Crystal record: InSbS3Se (P1)

This crystal was built from InPS3Se (P1) by replacing P by Sb.

Method
HSE06: hybrid DFT (VASP), gave the structure
r2SCAN: meta-GGA DFT (VASP), relaxed for itself
PET-OMat-S: machine-learned potential, relaxed for itself
rSCAN: meta-GGA DFT (GPAW), at the HSE06 geometry

Computing times, on virtual CPUs of a shared Intel Xeon server
Method | k-points | One run
HSE06 (VASP) | 2×2×2 | not given
r2SCAN (VASP) | 5×5×6 | not given
rSCAN (GPAW) | 5×5×6 | 4.4 min on 6 CPUs
mTASK (VASP) | 5×5×6 | not given
PET-OMat-S | n/a | under 1 s on 1 CPU
One run is the wall time to compute the 6-atom cell from scratch, at fixed geometry with those k-points, plus any analysis of its bands, orbitals and charges, which differs between methods. Semilocal runs correct the energies, forces and stresses of HSE06 (VASP) for a coarse k-mesh, and a single run's time leaves them out.

Spin-orbit coupling is left out of the properties listed below, though the crystal holds Sb. The formation energy's elemental references include the S8 molecule. The HSE06 k-mesh is coarse, which can put its gap about 0.1 eV off.

Properties
Property | HSE06 | r2SCAN | PET-OMat-S | rSCAN
Band gap (eV) | 2.80 | 1.98 | n/a | 2.05
Formation energy (eV/atom) | −0.292 | −0.341 | −0.229 | n/a
Volume per atom (Å³) | 30.54 | 29.71 | 31.77 | n/a
Bulk modulus (GPa) | 13 | 14 | 10 | n/a
Harmonic-mean electron mass (m_e) | n/a | 0.394 | n/a | 0.408
Harmonic-mean hole mass (m_e) | n/a | 1.05 | n/a | 1.15

In HSE06 the valence edge is mainly Se p and S p. PBEsol in the program VASP disagrees on the harmonic-mean electron mass, giving 0.251 m_e. The hybrid DD-RSH-CAM in the program VASP has no result, as it needs a permittivity, and no sound one was reached.

Stability
At 0 K, PBEsol in the program VASP finds no imaginary vibration at the zone centre.

Structure
The crystal is triclinic (P1). Its primitive cell in fractional coordinates:
a, b, c = 6.015, 6.125, 6.532 Å; α, β, γ = 116.99°, 117.59°, 89.93°
Sb 0.253 0.7557 0.5028
S 0.1571 0.1132 0.7605
S 0.3648 0.8647 0.2552
S 0.6108 0.6444 0.751
Se 0.8633 0.3963 0.2394
In 0.0003 0.001 0.0005

In has 3 S at 2.48 and 1 Se at 2.59 Å; Sb has 3 S at 2.34 to 2.35 and 1 Se at 2.48 Å.